Relaxed structures: NaLiAsPN4

A uniaxial stress strained NaLiAsPN4 along [001]. Positive strain is tensile. Indices refer to the conventional cell of the ordered crystal (I-4). The atoms and the rest of the lattice relaxed, so that the only stress is the imposed one.

NaLiAsPN4 (I-4), -1.5% uniaxial strain along [001], relaxed in PBEsol (VASP):
{"group": "I-4", "cell": {"a": 4.97, "c": 7.036}, "sites": [["As", "2a", 0, 0, 0], ["Li", "2b", 0, 0, 0.5], ["N", "8g", 0.1642, 0.2727, 0.125], ["Na", "2d", 0, 0.5, 0.75], ["P", "2c", 0, 0.5, 0.25]]}

NaLiAsPN4 (I-4), -0.75% uniaxial strain along [001], relaxed in PBEsol (VASP):
{"group": "I-4", "cell": {"a": 4.959, "c": 7.089}, "sites": [["As", "2a", 0, 0, 0], ["Li", "2b", 0, 0, 0.5], ["N", "8g", 0.1641, 0.2726, 0.1252], ["Na", "2d", 0, 0.5, 0.75], ["P", "2c", 0, 0.5, 0.25]]}

NaLiAsPN4 (I-4), +0.75% uniaxial strain along [001], relaxed in PBEsol (VASP):
{"group": "I-4", "cell": {"a": 4.936, "c": 7.196}, "sites": [["As", "2a", 0, 0, 0], ["Li", "2b", 0, 0, 0.5], ["N", "8g", 0.164, 0.2724, 0.1255], ["Na", "2d", 0, 0.5, 0.75], ["P", "2c", 0, 0.5, 0.25]]}

NaLiAsPN4 (I-4), +1.5% uniaxial strain along [001], relaxed in PBEsol (VASP):
{"group": "I-4", "cell": {"a": 4.924, "c": 7.25}, "sites": [["As", "2a", 0, 0, 0], ["Li", "2b", 0, 0, 0.5], ["N", "8g", 0.1639, 0.2723, 0.1257], ["Na", "2d", 0, 0.5, 0.75], ["P", "2c", 0, 0.5, 0.25]]}

NaLiAsPN4 (I-4), +1.5% uniaxial strain along [001], other dimensions held, relaxed in PBEsol (VASP):
{"group": "I-4", "cell": {"a": 4.947, "c": 7.25}, "sites": [["As", "2a", 0, 0, 0], ["Li", "2b", 0, 0, 0.5], ["N", "8g", 0.1624, 0.272, 0.1259], ["Na", "2d", 0, 0.5, 0.75], ["P", "2c", 0, 0.5, 0.25]]}
